Relaxed structures: LiInSn2O6

Biaxial strain was applied to LiInSn2O6 in the (001) plane. Positive strain is tensile. Indices refer to the conventional cell of the ordered crystal (Pmm2). The atoms and the rest of the lattice relaxed, so that the only stress is the imposed one.

LiInSn2O6 (Pmm2), -0.5% biaxial strain in the (001) plane, relaxed in PBEsol (VASP):
{"group": "Pmm2", "cell": {"a": 3.436, "b": 7.885, "c": 5.063}, "sites": [["In", "1a", 0, 0, 0.8714], ["Li", "1b", 0, 0.5, 0.6398], ["O", "1c", 0.5, 0, 0.5742], ["O", "1d", 0.5, 0.5, 0.4244], ["O", "2g", 0, 0.2567, 0.6107], ["O", "2h", 0.5, 0.1692, 0.0371], ["Sn", "2h", 0.5, 0.2419, 0.4071]]}

LiInSn2O6 (Pmm2), -1% biaxial strain in the (001) plane, relaxed in PBEsol (VASP):
{"group": "Pmm2", "cell": {"a": 3.418, "b": 7.845, "c": 5.086}, "sites": [["In", "1a", 0, 0, 0.8715], ["Li", "1b", 0, 0.5, 0.6415], ["O", "1c", 0.5, 0, 0.5742], ["O", "1d", 0.5, 0.5, 0.4223], ["O", "2g", 0, 0.2568, 0.6114], ["O", "2h", 0.5, 0.1697, 0.0375], ["Sn", "2h", 0.5, 0.2417, 0.4062]]}

LiInSn2O6 (Pmm2), -1.5% biaxial strain in the (001) plane, relaxed in PBEsol (VASP):
{"group": "Pmm2", "cell": {"a": 3.401, "b": 7.805, "c": 5.109}, "sites": [["In", "1a", 0, 0, 0.8715], ["Li", "1b", 0, 0.5, 0.6435], ["O", "1c", 0.5, 0, 0.5741], ["O", "1d", 0.5, 0.5, 0.4202], ["O", "2g", 0, 0.257, 0.6122], ["O", "2h", 0.5, 0.1702, 0.0377], ["Sn", "2h", 0.5, 0.2415, 0.4052]]}

LiInSn2O6 (Pmm2), -1.5% biaxial strain in the (001) plane, other dimensions held, relaxed in PBEsol (VASP):
{"group": "Pmm2", "cell": {"a": 3.401, "b": 7.805, "c": 5.038}, "sites": [["In", "1a", 0, 0, 0.8715], ["Li", "1b", 0, 0.5, 0.6481], ["O", "1c", 0.5, 0, 0.5709], ["O", "1d", 0.5, 0.5, 0.4203], ["O", "2g", 0, 0.2574, 0.6143], ["O", "2h", 0.5, 0.1706, 0.0343], ["Sn", "2h", 0.5, 0.2422, 0.4058]]}
